Relaxed structures: VPO5

In VPO5, a fraction x of the V atoms was replaced by Ta. Every composition used one cell of 14 atoms with 2 of these sites, and the atoms and the lattice relaxed.

TaPO5 (C2/m), relaxed in PBEsol (VASP):
{"group": "C2/m", "cell": {"a": 8.811, "b": 6.493, "c": 6.476, "beta": 103.85}, "sites": [["O", "4i", 0.116, 0, 0.8859], ["O", "4i", 0.1215, 0.5, 0.7362], ["O", "4i", 0.1563, 0, 0.516], ["O", "8j", 0.1542, 0.3068, 0.1963], ["P", "4i", 0.2439, 0, 0.7525], ["Ta", "4i", 0.1783, 0, 0.2198]]}
